Relaxed structures: Y5Ge3C

In Y5Ge3C, one Ge atom in 12 was replaced by Si, Zn or As. All runs used one cell of 36 atoms, in which the atoms and the lattice relaxed.

Y5Ge3C (P63/mcm), relaxed in HISS:
{"group": "P6_3/mcm", "cell": {"a": 8.465, "c": 6.516}, "sites": [["C", "2b", 0, 0, 0], ["Ge", "6g", 0, 0.4129, 0.75], ["Y", "4d", "1/3", "2/3", 0], ["Y", "6g", 0, 0.219, 0.25]]}

Si substituting for Ge in Y5Ge3C (P63/mcm), 1 in 12, relaxed in r2SCAN:
{"group": "Amm2", "cell": {"a": 13.036, "b": 14.669, "c": 8.483}, "sites": [["C", "4c", 0.125, 0, 0.0013], ["C", "4c", 0.3749, 0, 0.9989], ["Ge", "2b", 0.5, 0, 0.5884], ["Ge", "4c", 0.2506, 0, 0.4103], ["Ge", "4d", 0, 0.2059, 0.2061], ["Ge", "4e", 0.5, 0.2053, 0.205], ["Ge", "8f", 0.2488, 0.2057, 0.7945], ["Si", "2a", 0, 0, 0.591], ["Y", "2a", 0, 0, 0.2212], ["Y", "2b", 0.5, 0, 0.2207], ["Y", "4c", 0.249, 0, 0.7791], ["Y", "4d", 0, 0.1102, 0.8894], ["Y", "4e", 0.5, 0.11, 0.8894], ["Y", "8f", 0.1246, 0.1653, 0.5008], ["Y", "8f", 0.2501, 0.1102, 0.1102], ["Y", "8f", 0.3749, 0.1668, 0.4996]]}

Si substituting for Ge in Y5Ge3C (P63/mcm), 1 in 12, relaxed in PBEsol:
{"group": "Amm2", "cell": {"a": 12.737, "b": 14.582, "c": 8.427}, "sites": [["C", "4c", 0.1249, 0, 0.0011], ["C", "4c", 0.3749, 0, 0.999], ["Ge", "2b", 0.5, 0, 0.5897], ["Ge", "4c", 0.251, 0, 0.409], ["Ge", "4d", 0, 0.205, 0.205], ["Ge", "4e", 0.5, 0.2045, 0.2044], ["Ge", "8f", 0.2487, 0.2048, 0.7953], ["Si", "2a", 0, 0, 0.5921], ["Y", "2a", 0, 0, 0.223], ["Y", "2b", 0.5, 0, 0.2223], ["Y", "4c", 0.249, 0, 0.7774], ["Y", "4d", 0, 0.111, 0.8883], ["Y", "4e", 0.5, 0.1109, 0.8886], ["Y", "8f", 0.1246, 0.1651, 0.5006], ["Y", "8f", 0.25, 0.1111, 0.111], ["Y", "8f", 0.3749, 0.1671, 0.4998]]}

Zn substituting for Ge in Y5Ge3C (P63/mcm), 1 in 12, relaxed in r2SCAN:
{"group": "Amm2", "cell": {"a": 13.019, "b": 14.847, "c": 8.427}, "sites": [["C", "4c", 0.1254, 0, 0.0093], ["C", "4c", 0.3753, 0, 0.9855], ["Ge", "2a", 0, 0, 0.5949], ["Ge", "4c", 0.277, 0, 0.4151], ["Ge", "4d", 0, 0.2066, 0.2081], ["Ge", "4e", 0.5, 0.201, 0.2032], ["Ge", "8f", 0.2431, 0.2048, 0.7958], ["Y", "2a", 0, 0, 0.2204], ["Y", "2b", 0.5, 0, 0.2141], ["Y", "4c", 0.2438, 0, 0.7799], ["Y", "4d", 0, 0.1117, 0.8931], ["Y", "4e", 0.5, 0.1111, 0.888], ["Y", "8f", 0.1254, 0.1644, 0.5017], ["Y", "8f", 0.2508, 0.1101, 0.11], ["Y", "8f", 0.3746, 0.1763, 0.5], ["Zn", "2b", 0.5, 0, 0.5763]]}

Zn substituting for Ge in Y5Ge3C (P63/mcm), 1 in 12, relaxed in PBEsol:
{"group": "Amm2", "cell": {"a": 12.744, "b": 14.716, "c": 8.383}, "sites": [["C", "4c", 0.1252, 0, 0.0084], ["C", "4c", 0.3751, 0, 0.9866], ["Ge", "2a", 0, 0, 0.5978], ["Ge", "4c", 0.2751, 0, 0.4132], ["Ge", "4d", 0, 0.2067, 0.2075], ["Ge", "4e", 0.5, 0.2009, 0.2033], ["Ge", "8f", 0.2424, 0.2045, 0.796], ["Y", "2a", 0, 0, 0.2224], ["Y", "2b", 0.5, 0, 0.2148], ["Y", "4c", 0.2439, 0, 0.7787], ["Y", "4d", 0, 0.1125, 0.8928], ["Y", "4e", 0.5, 0.1117, 0.8876], ["Y", "8f", 0.1254, 0.163, 0.5011], ["Y", "8f", 0.2507, 0.1109, 0.1107], ["Y", "8f", 0.3742, 0.1761, 0.5002], ["Zn", "2b", 0.5, 0, 0.5765]]}

As substituting for Ge in Y5Ge3C (P63/mcm), 1 in 12, relaxed in r2SCAN:
{"group": "Amm2", "cell": {"a": 13.046, "b": 14.622, "c": 8.492}, "sites": [["As", "2b", 0.5, 0, 0.5953], ["C", "4c", 0.1254, 0, 0.998], ["C", "4c", 0.3759, 0, 0], ["Ge", "2a", 0, 0, 0.5913], ["Ge", "4c", 0.2483, 0, 0.4073], ["Ge", "4d", 0, 0.2053, 0.2053], ["Ge", "4e", 0.5, 0.2061, 0.2063], ["Ge", "8f", 0.2526, 0.2057, 0.7941], ["Y", "2a", 0, 0, 0.2229], ["Y", "2b", 0.5, 0, 0.2206], ["Y", "4c", 0.2482, 0, 0.779], ["Y", "4d", 0, 0.1098, 0.8902], ["Y", "4e", 0.5, 0.1104, 0.8907], ["Y", "8f", 0.1248, 0.1661, 0.4998], ["Y", "8f", 0.2503, 0.11, 0.1104], ["Y", "8f", 0.3742, 0.1653, 0.4997]]}

As substituting for Ge in Y5Ge3C (P63/mcm), 1 in 12, relaxed in PBEsol:
{"group": "Amm2", "cell": {"a": 12.742, "b": 14.548, "c": 8.429}, "sites": [["As", "2a", 0, 0, 0.5972], ["C", "4c", 0.1242, 0, 0.0012], ["C", "4c", 0.3747, 0, 0.9973], ["Ge", "2b", 0.5, 0, 0.5907], ["Ge", "4c", 0.2537, 0, 0.4068], ["Ge", "4d", 0, 0.2054, 0.2054], ["Ge", "4e", 0.5, 0.2042, 0.204], ["Ge", "8f", 0.2473, 0.2047, 0.7951], ["Y", "2a", 0, 0, 0.2225], ["Y", "2b", 0.5, 0, 0.2243], ["Y", "4c", 0.2508, 0, 0.7773], ["Y", "4d", 0, 0.1113, 0.8898], ["Y", "4e", 0.5, 0.1108, 0.889], ["Y", "8f", 0.1255, 0.165, 0.4997], ["Y", "8f", 0.25, 0.111, 0.1112], ["Y", "8f", 0.375, 0.1671, 0.4998]]}

As substituting for Ge in Y5Ge3C (P63/mcm), 1 in 12, relaxed in HISS:
{"group": "Amm2", "cell": {"a": 13.048, "b": 14.568, "c": 8.489}, "sites": [["As", "2b", 0.5, 0, 0.597], ["C", "4c", 0.1259, 0, 0.9948], ["C", "4c", 0.3763, 0, 0.0029], ["Ge", "2a", 0, 0, 0.5885], ["Ge", "4c", 0.2481, 0, 0.4078], ["Ge", "4d", 0, 0.2054, 0.2042], ["Ge", "4e", 0.5, 0.2099, 0.2109], ["Ge", "8f", 0.2592, 0.2075, 0.7927], ["Y", "2a", 0, 0, 0.2211], ["Y", "2b", 0.5, 0, 0.2191], ["Y", "4c", 0.2497, 0, 0.7803], ["Y", "4d", 0, 0.1085, 0.8898], ["Y", "4e", 0.5, 0.1102, 0.8928], ["Y", "8f", 0.125, 0.1664, 0.4986], ["Y", "8f", 0.2497, 0.1092, 0.1095], ["Y", "8f", 0.3746, 0.1631, 0.5011]]}
